Relaxed structures: Ba2LuBiO6

The Lu and Bi atoms of Ba2LuBiO6 were arranged in different patterns on the sites that they share. All patterns used one cell of 20 atoms with 4 of these sites, and the atoms and the lattice relaxed.

Ba2LuBiO6 (Fm-3m), relaxed in r2SCAN (VASP):
{"group": "Fm-3m", "cell": {"a": 8.547}, "sites": [["Ba", "8c", 0.25, 0.25, 0.25], ["Bi", "4b", 0, 0, 0.5], ["Lu", "4a", 0, 0, 0], ["O", "24e", 0, 0, 0.2548]]}

Ba2LuBiO6 (P4/mmm), P4/mmm order with 67% unlike pairs, relaxed in r2SCAN (VASP):
{"group": "P4/mmm", "cell": {"a": 6.025, "c": 4.324}, "sites": [["Ba", "2e", 0, 0.5, 0.5], ["Bi", "1c", 0.5, 0.5, 0], ["Lu", "1a", 0, 0, 0], ["O", "1b", 0, 0, 0.5], ["O", "1d", 0.5, 0.5, 0.5], ["O", "4j", 0.2576, 0.2576, 0]]}

Ba2LuBiO6 (P4/mmm), P4/mmm order with 67% unlike pairs, relaxed in PBEsol (VASP):
{"group": "P4/mmm", "cell": {"a": 5.996, "c": 4.304}, "sites": [["Ba", "2e", 0, 0.5, 0.5], ["Bi", "1c", 0.5, 0.5, 0], ["Lu", "1a", 0, 0, 0], ["O", "1b", 0, 0, 0.5], ["O", "1d", 0.5, 0.5, 0.5], ["O", "4j", 0.2563, 0.2563, 0]]}

Ba2LuBiO6 (P4/mmm), P4/mmm order with 33% unlike pairs, relaxed in r2SCAN (VASP):
{"group": "P4/mmm", "cell": {"a": 4.308, "c": 8.504}, "sites": [["Ba", "2g", 0, 0, 0.2313], ["Bi", "1d", 0.5, 0.5, 0.5], ["Lu", "1c", 0.5, 0.5, 0], ["O", "2e", 0, 0.5, 0.5], ["O", "2f", 0, 0.5, 0], ["O", "2h", 0.5, 0.5, 0.259]]}

Ba2LuBiO6 (P4/mmm), P4/mmm order with 33% unlike pairs, relaxed in PBEsol (VASP):
{"group": "P4/mmm", "cell": {"a": 4.285, "c": 8.473}, "sites": [["Ba", "2g", 0, 0, 0.2314], ["Bi", "1d", 0.5, 0.5, 0.5], ["Lu", "1c", 0.5, 0.5, 0], ["O", "2e", 0, 0.5, 0.5], ["O", "2f", 0, 0.5, 0], ["O", "2h", 0.5, 0.5, 0.2564]]}
